Relaxed structures: Li4CoCuIn2

Biaxial strain was applied to Li4CoCuIn2 in the (11-20) plane. Positive strain is tensile. Indices refer to the conventional cell of the ordered crystal (R3m). On the cubic axes of the simpler crystal in which Co and Cu aren't told apart, (11-20) is of the type {110}. The atoms and the rest of the lattice relaxed, so that the only stress is the imposed one.

Li4CoCuIn2 (R3m), -0.75% biaxial strain in the (11-20) plane, spin-polarized, relaxed in PBEsol:
{"group": "Cm", "cell": {"a": 7.47, "b": 4.364, "c": 7.537, "beta": 109.29}, "sites": [["Co", "2a", 0.0005, 0, 0.9992], ["Cu", "2a", 0.0012, 0.5, 0.5015], ["In", "2a", 0.1214, 0, 0.3642], ["In", "2a", 0.1283, 0.5, 0.8847], ["Li", "2a", 0.2487, 0.5, 0.249], ["Li", "2a", 0.2497, 0, 0.751], ["Li", "2a", 0.3748, 0, 0.1247], ["Li", "2a", 0.3754, 0.5, 0.6256]]}

Li4CoCuIn2 (R3m), +0.75% biaxial strain in the (11-20) plane, spin-polarized, relaxed in PBEsol:
{"group": "Cm", "cell": {"a": 7.583, "b": 4.326, "c": 7.651, "beta": 109.29}, "sites": [["Co", "2a", 0.4995, 0.5, 0.0007], ["Cu", "2a", 0.4999, 0, 0.502], ["In", "2a", 0.1213, 0, 0.364], ["In", "2a", 0.1284, 0.5, 0.8854], ["Li", "2a", 0.2501, 0.5, 0.2475], ["Li", "2a", 0.2508, 0, 0.7504], ["Li", "2a", 0.375, 0, 0.1244], ["Li", "2a", 0.3751, 0.5, 0.6256]]}

Li4CoCuIn2 (R3m), +1.5% biaxial strain in the (11-20) plane, spin-polarized, relaxed in PBEsol:
{"group": "Cm", "cell": {"a": 7.64, "b": 4.305, "c": 7.708, "beta": 109.29}, "sites": [["Co", "2a", 0.499, 0.5, 0.0015], ["Cu", "2a", 0.4993, 0, 0.5021], ["In", "2a", 0.1211, 0, 0.364], ["In", "2a", 0.1284, 0.5, 0.8859], ["Li", "2a", 0.2508, 0.5, 0.2468], ["Li", "2a", 0.2513, 0, 0.7502], ["Li", "2a", 0.375, 0.5, 0.6255], ["Li", "2a", 0.3751, 0, 0.1242]]}

Li4CoCuIn2 (R3m), +1.5% biaxial strain in the (11-20) plane, other dimensions held, spin-polarized, relaxed in PBEsol:
{"group": "Cm", "cell": {"a": 7.64, "b": 4.346, "c": 7.708, "beta": 109.29}, "sites": [["Co", "2a", 0.4995, 0.5, 0.0011], ["Cu", "2a", 0.4997, 0, 0.5015], ["In", "2a", 0.1211, 0, 0.3637], ["In", "2a", 0.1285, 0.5, 0.8859], ["Li", "2a", 0.2503, 0.5, 0.2476], ["Li", "2a", 0.2509, 0, 0.7503], ["Li", "2a", 0.375, 0, 0.1243], ["Li", "2a", 0.3751, 0.5, 0.6256]]}
